Monoclinic TiCr2Te6 from first principles

The starting structure is a calculated one from the Alexandria database (agm005689108).

Method
rVV10: plane-wave DFT (our DFT code), gave the structure
r2SCAN+rVV10: meta-GGA DFT (VASP), at the rVV10 geometry

Computing times, on virtual CPUs of a shared AMD EPYC server
Method | k-points | One run
rVV10 (our DFT code) | 9×9×9 | 2.1 min on 6 CPUs
r2SCAN+rVV10 (VASP) | 9×9×9 | not given
OFR2 (VASP) | 9×9×9 | not given
HSE06 (our DFT code) | 5×5×5 | 1.7 min on 12 CPUs
HISS (our DFT code) | 5×5×5 | 78 s on 12 CPUs
PBEsol+DMFT (w2dynamics) | 10×10×4 | not given
One run is the wall time to compute the 9-atom cell from scratch, at fixed geometry with those k-points, plus any analysis of its bands, orbitals and charges, which differs between methods. DMFT's k-points and times are for primitive cells, which can have fewer atoms, and one run covers its bands and all the iterations of its loop.

The density of states is a broadened average over interpolated bands, and can be 20% or more from the value at the Fermi level itself. Bulk TiCr2Te6 was computed with parallel spins. At its relaxed geometry under rVV10, the lower of two antiparallel starts ends about 15 meV per magnetic atom higher, and no other order was tried. The geometry comes from the rVV10 functional, which tends to make lattice constants too large, by up to about 3%.

Properties
Formation energy (eV/atom): rVV10 gives −0.304
Spin moment per atom (μB): rVV10 gives 0.56, r2SCAN+rVV10 gives 0.58
Volume per atom (Å³): rVV10 gives 27.14
Density of states within 0.4 eV of E_F (states/eV per atom): rVV10 gives 0.47, r2SCAN+rVV10 gives 0.39

It has no band gap in rVV10, and the states at the Fermi level are mainly Te p and Cr d. Local-orbital LDA in the program CP2K has no result, as it failed a test of convergence. Dynamical mean-field theory (PBEsol+DMFT in w2dynamics; U = 4.5 eV and J = 0.7 eV on Cr d; U = 3.7 eV and J = 0.57 eV on Ti d; a static U of 2 eV on Te p) describes the paramagnet at 600 K. Such results depend on U and J, and some true Mott insulators stay metals. The paramagnet is a bad metal, in which d electrons of Cr scatter too strongly to form quasiparticles, so it has no mass enhancement. It has unscreened d moments of up to 3.2 μB.

Structure
Monoclinic, C2/m (No. 12), with a = 14.339 Å, b = 3.859 Å, c = 9.219 Å, β = 106.8°
Ti 2a (0, 0, 0)
Cr 4i (0.6584, 0, 0.323)
Te 4i (0.0220, 0, 0.310), 4i (0.2996, 0, 0.368), 4i (0.6437, 0, 0.022)